Relaxed structures: FePdAl2

In FePdAl2, every Pd atom was replaced by Ni, Rh or Pt. Each began in the structure of FePdAl2, and the atoms and the lattice relaxed within its symmetry.

FePdAl2 (P4/mmm), relaxed in LDA (VASP):
{"group": "P4/mmm", "cell": {"a": 2.909, "c": 5.839}, "sites": [["Al", "2h", 0.5, 0.5, 0.2234], ["Fe", "1a", 0, 0, 0], ["Pd", "1b", 0, 0, 0.5]]}

FePdAl2 (P4/mmm), relaxed in mBEEF (VASP):
{"group": "P4/mmm", "cell": {"a": 2.93, "c": 5.838}, "sites": [["Al", "2h", 0.5, 0.5, 0.2247], ["Fe", "1a", 0, 0, 0], ["Pd", "1b", 0, 0, 0.5]]}

FeNiAl2 (P4/mmm), relaxed in mBEEF (VASP):
{"group": "P4/mmm", "cell": {"a": 2.868, "c": 5.574}, "sites": [["Al", "2h", 0.5, 0.5, 0.2392], ["Fe", "1a", 0, 0, 0], ["Ni", "1b", 0, 0, 0.5]]}

FeRhAl2 (P4/mmm), spin-polarized, relaxed in mBEEF (VASP):
{"group": "P4/mmm", "cell": {"a": 2.893, "c": 5.82}, "sites": [["Al", "2h", 0.5, 0.5, 0.2346], ["Fe", "1a", 0, 0, 0], ["Rh", "1b", 0, 0, 0.5]]}

FeRhAl2 (P4/mmm), spin-polarized, relaxed in HSE06 (our DFT code):
{"group": "P4/mmm", "cell": {"a": 2.903, "c": 5.832}, "sites": [["Al", "2h", 0.5, 0.5, 0.2319], ["Fe", "1a", 0, 0, 0], ["Rh", "1b", 0, 0, 0.5]]}

FePtAl2 (P4/mmm), relaxed in r2SCAN (our DFT code):
{"group": "P4/mmm", "cell": {"a": 2.955, "c": 5.844}, "sites": [["Al", "2h", 0.5, 0.5, 0.2234], ["Fe", "1a", 0, 0, 0], ["Pt", "1b", 0, 0, 0.5]]}

FePtAl2 (P4/mmm), relaxed in mBEEF (VASP):
{"group": "P4/mmm", "cell": {"a": 2.942, "c": 5.786}, "sites": [["Al", "2h", 0.5, 0.5, 0.2258], ["Fe", "1a", 0, 0, 0], ["Pt", "1b", 0, 0, 0.5]]}

FeNiAl2 (P4/mmm), held on the lattice of FePdAl2, relaxed in r2SCAN (our DFT code):
{"group": "P4/mmm", "cell": {"a": 2.936, "c": 5.894}, "sites": [["Al", "2h", 0.5, 0.5, 0.2361], ["Fe", "1a", 0, 0, 0], ["Ni", "1b", 0, 0, 0.5]]}

FeNiAl2 (P4/mmm), held on the lattice of FePdAl2, relaxed in PBEsol (our DFT code):
{"group": "P4/mmm", "cell": {"a": 2.931, "c": 5.88}, "sites": [["Al", "2h", 0.5, 0.5, 0.2387], ["Fe", "1a", 0, 0, 0], ["Ni", "1b", 0, 0, 0.5]]}

FeNiAl2 (P4/mmm), held on the lattice of FePdAl2, relaxed in mBEEF (VASP):
{"group": "P4/mmm", "cell": {"a": 2.93, "c": 5.837}, "sites": [["Al", "2h", 0.5, 0.5, 0.2365], ["Fe", "1a", 0, 0, 0], ["Ni", "1b", 0, 0, 0.5]]}

FeNiAl2 (P4/mmm), held on the lattice of FePdAl2, relaxed in HSE06 (our DFT code):
{"group": "P4/mmm", "cell": {"a": 2.928, "c": 5.88}, "sites": [["Al", "2h", 0.5, 0.5, 0.2322], ["Fe", "1a", 0, 0, 0], ["Ni", "1b", 0, 0, 0.5]]}
